Relaxed structures: AgSn5

In AgSn5, one Ag atom in 4 was replaced by Cu, Cd or In. All runs used one cell of 24 atoms, in which the atoms and the lattice relaxed.

Cu substituting for Ag in AgSn5 (Fmmm), 1 in 4, relaxed in PBEsol:
{"group": "C222", "cell": {"a": 9.398, "b": 13.886, "c": 9.4}, "sites": [["Ag", "2a", 0, 0, 0], ["Ag", "2b", 0, 0.5, 0], ["Ag", "2d", 0, 0, 0.5], ["Cu", "2c", 0, 0.5, 0.5], ["Sn", "4g", 0, 0.2527, 0], ["Sn", "4h", 0, 0.2443, 0.5], ["Sn", "8l", 0.0856, 0.3963, 0.2592], ["Sn", "8l", 0.0892, 0.1075, 0.2485], ["Sn", "8l", 0.2393, 0.3966, 0.5866], ["Sn", "8l", 0.2497, 0.3929, 0.9095]]}

Cu substituting for Ag in AgSn5 (Fmmm), 1 in 4, relaxed in r2SCAN:
{"group": "C222", "cell": {"a": 9.467, "b": 14.072, "c": 9.485}, "sites": [["Ag", "2a", 0, 0, 0], ["Ag", "2b", 0, 0.5, 0], ["Ag", "2d", 0, 0, 0.5], ["Cu", "2c", 0, 0.5, 0.5], ["Sn", "4g", 0, 0.2522, 0], ["Sn", "4h", 0, 0.2427, 0.5], ["Sn", "8l", 0.0863, 0.3972, 0.2609], ["Sn", "8l", 0.0885, 0.108, 0.2479], ["Sn", "8l", 0.2359, 0.3966, 0.5866], ["Sn", "8l", 0.2485, 0.393, 0.9085]]}

Cu substituting for Ag in AgSn5 (Fmmm), 1 in 4, relaxed in HSE06:
{"group": "C222", "cell": {"a": 9.585, "b": 13.709, "c": 9.6}, "sites": [["Ag", "2a", 0, 0, 0], ["Ag", "2b", 0, 0.5, 0], ["Ag", "2d", 0, 0, 0.5], ["Cu", "2c", 0, 0.5, 0.5], ["Sn", "4g", 0, 0.2524, 0], ["Sn", "4h", 0, 0.2467, 0.5], ["Sn", "8l", 0.0897, 0.11, 0.2482], ["Sn", "8l", 0.09, 0.3964, 0.2594], ["Sn", "8l", 0.2389, 0.396, 0.5892], ["Sn", "8l", 0.2494, 0.3922, 0.9076]]}

Cd substituting for Ag in AgSn5 (Fmmm), 1 in 4, relaxed in PBEsol:
{"group": "C222", "cell": {"a": 9.618, "b": 13.437, "c": 9.656}, "sites": [["Ag", "2a", 0, 0, 0], ["Ag", "2b", 0, 0.5, 0], ["Ag", "2d", 0, 0, 0.5], ["Cd", "2c", 0, 0.5, 0.5], ["Sn", "4g", 0, 0.2419, 0], ["Sn", "4h", 0, 0.2488, 0.5], ["Sn", "8l", 0.0867, 0.3808, 0.2423], ["Sn", "8l", 0.1004, 0.105, 0.2517], ["Sn", "8l", 0.2434, 0.1111, 0.5971], ["Sn", "8l", 0.2476, 0.392, 0.9088]]}

Cd substituting for Ag in AgSn5 (Fmmm), 1 in 4, relaxed in r2SCAN:
{"group": "C222", "cell": {"a": 9.762, "b": 13.76, "c": 9.666}, "sites": [["Ag", "2a", 0, 0, 0], ["Ag", "2b", 0, 0.5, 0], ["Ag", "2d", 0, 0, 0.5], ["Cd", "2c", 0, 0.5, 0.5], ["Sn", "4g", 0, 0.2176, 0], ["Sn", "4h", 0, 0.2294, 0.5], ["Sn", "8l", 0.0671, 0.3531, 0.2394], ["Sn", "8l", 0.1353, 0.0843, 0.2522], ["Sn", "8l", 0.2375, 0.394, 0.9086], ["Sn", "8l", 0.2475, 0.3903, 0.5952]]}

Cd substituting for Ag in AgSn5 (Fmmm), 1 in 4, relaxed in HSE06:
{"group": "C222", "cell": {"a": 9.818, "b": 13.385, "c": 9.807}, "sites": [["Ag", "2a", 0, 0, 0], ["Ag", "2b", 0, 0.5, 0], ["Ag", "2d", 0, 0, 0.5], ["Cd", "2c", 0, 0.5, 0.5], ["Sn", "4g", 0, 0.2309, 0], ["Sn", "4h", 0, 0.2394, 0.5], ["Sn", "8l", 0.0777, 0.3647, 0.2414], ["Sn", "8l", 0.1191, 0.0961, 0.2517], ["Sn", "8l", 0.2429, 0.393, 0.9083], ["Sn", "8l", 0.2479, 0.1098, 0.5984]]}

In substituting for Ag in AgSn5 (Fmmm), 1 in 4, relaxed in PBEsol:
24
Lattice="-3.291 -3.291 -6.6419 -3.4351 -3.4351 6.7911 -6.9212 6.9212 0" pbc="T T T"
Sn -4.407 -0.999 -4.784
Sn -9.127 1.094 -4.637
Ag -6.69 0.028 -3.286
Ag -10.164 3.501 -3.286
Sn -2.404 -0.833 -2.215
Sn -9.253 -0.767 -1.989
Sn -7.756 2.464 -1.935
Sn -5.663 -2.255 -1.787
Sn -4.576 1.12 -1.533
Sn -11.407 1.34 -1.492
Sn -9.934 3.884 -0.097
Sn -10.157 -2.962 0.15
Sn -7.136 0.06 0.07
Sn -7.255 6.562 0.167
Sn -5.595 -2.451 1.502
Sn -4.491 1.204 1.604
Sn -11.438 1.309 1.711
Sn -8.105 2.354 1.925
Sn -9.33 -0.845 2.208
Sn -2.538 -0.967 2.286
In -6.552 -0.255 3.431
Ag -10.319 3.512 3.431
Sn -9.161 1.299 4.937
Sn -4.356 -1.212 5.359

In substituting for Ag in AgSn5 (Fmmm), 1 in 4, relaxed in r2SCAN (doubtful: this method may have relaxed the cell to another structure than the given one):
24
Lattice="-3.3081 -3.3081 -6.8407 -3.4912 -3.4912 7.0323 -6.8898 6.8898 0" pbc="T T T"
Sn -4.131 -0.855 -4.571
Sn -9.29 0.717 -4.513
Ag -6.651 -0.066 -3.375
Ag -10.046 3.33 -3.375
Sn -5.861 -2.585 -2.178
Sn -2.176 -0.608 -2.185
Sn -7.433 2.574 -2.236
Sn -9.543 -0.964 -1.968
Sn -4.504 1.202 -1.496
Sn -11.557 1.216 -1.431
Sn -7.856 -4.551 -0.9
Sn -3.12 -2.954 -0.544
Sn -7.206 -0.04 -0.302
Sn -10.167 -3.002 0.585
Sn -0.455 -0.288 0.636
Sn -5.656 -2.351 1.183
Sn -8.26 2.337 1.342
Sn -4.61 1.096 1.587
Sn -11.424 1.349 1.714
Sn -2.8 -1.232 2.276
Sn -9.243 -0.665 2.251
In -6.517 -0.382 3.562
Ag -10.04 3.14 3.562
Sn -9.236 1.361 5.781

In substituting for Ag in AgSn5 (Fmmm), 1 in 4, relaxed in HSE06:
24
Lattice="-3.3279 -3.3279 -6.6809 -3.4778 -3.4778 6.8352 -6.9946 6.9946 0" pbc="T T T"
Sn -4.39 -0.986 -4.778
Sn -9.253 1.018 -4.623
Ag -6.746 0.007 -3.304
Ag -10.253 3.514 -3.304
Sn -2.426 -0.815 -2.2
Sn -9.418 -0.777 -1.982
Sn -7.758 2.513 -1.985
Sn -5.753 -2.349 -1.83
Sn -4.598 1.147 -1.522
Sn -11.567 1.351 -1.482
Sn -10.043 3.919 -0.163
Sn -7.221 0.068 0.008
Sn -10.285 -2.996 0.219
Sn -7.331 6.632 0.236
Sn -5.644 -2.459 1.441
Sn -4.558 1.187 1.595
Sn -11.568 1.35 1.709
Sn -8.222 2.358 1.851
Sn -9.44 -0.799 2.209
Sn -2.597 -0.985 2.272
In -6.625 -0.264 3.454
Ag -10.424 3.535 3.454
Sn -9.248 1.333 5.057
Sn -4.431 -1.245 5.467
